LiCu4Zn4 (I4/mmm)

LiCu4Zn4 was built from AuAg4Zn4 (I4/mmm) by replacing Au by Li, then replacing Ag by Cu.

Our DFT code relaxed the cell in r2SCAN, with our DFT code's soft PAW datasets, plane waves to 500 eV, Gaussian smearing of 0.1 eV. A copy was also relaxed with the hybrid HSE06 (our DFT code), the machine-learned potential SevenNet-0 and the hybrid HSE03 (our DFT code).

Computing times, on virtual CPUs of a shared AMD EPYC server
Method | k-points | One run
r2SCAN (our DFT code) | 8×8×8 | 53 s on 1 CPU
r2SCAN (VASP) | 8×8×8 | not given
r2SCAN+SOC (our DFT code) | 8×8×8 | 50 s on 2 CPUs
HSE06 (our DFT code) | 8×8×8 | 67 s on 8 CPUs
HSE03 (our DFT code) | 8×8×8 | 41 s on 12 CPUs
SevenNet-0 | n/a | under 1 s on 1 CPU
One run is the wall time to compute the 9-atom cell from scratch, at fixed geometry with those k-points, plus any analysis of its bands, orbitals and charges, which differs between methods.

HSE06 tends to make a metal's bands too wide and its moments too large, so a GGA is often nearer to measurement. HSE03 tends to make a metal's bands too wide and its moments too large, so a GGA is often nearer to measurement. HSE03 is the screened hybrid HSE with about the range that was first printed for it, which is shorter than HSE06's. The density of states is a broadened average over interpolated bands, and can be 20% or more from the value at the Fermi level itself. The k-mesh alone can make changes of about 3% in the density of states, so its trend here is hardly resolved.

Property | r2SCAN | HSE06 | SevenNet-0 | HSE03
Formation energy (eV/atom) | −0.098 | −0.107 | −0.105 | n/a
Volume per atom (Å³) | 12.50 | 13.13 | 12.97 | 13.17
Bulk modulus (GPa) | n/a | n/a | 80 | n/a
Density of states within 0.4 eV of E_F (states/eV per atom) | 0.26 | 0.23 | n/a | 0.24

It has no band gap in r2SCAN. It has none in HSE06 or HSE03 either.

At 0 K, SevenNet-0 finds no imaginary vibration in a supercell of 72 atoms.

The crystal is tetragonal (I4/mmm). Its primitive cell in POSCAR format:
LiCu4Zn4
1.0
0 0 -3.6711
3.9141 -3.9141 -1.8356
-3.9141 -3.9141 1.8356
Zn Cu Li
4 4 1
Direct
0.6684 0 0.3369
0.3316 0 0.6631
0.3316 0.3369 0
0.6684 0.6631 0
0.6634 0.3366 0.6634
0.3366 0.6634 0.3366
0 0.6634 0.6634
0 0.3366 0.3366
0 0 0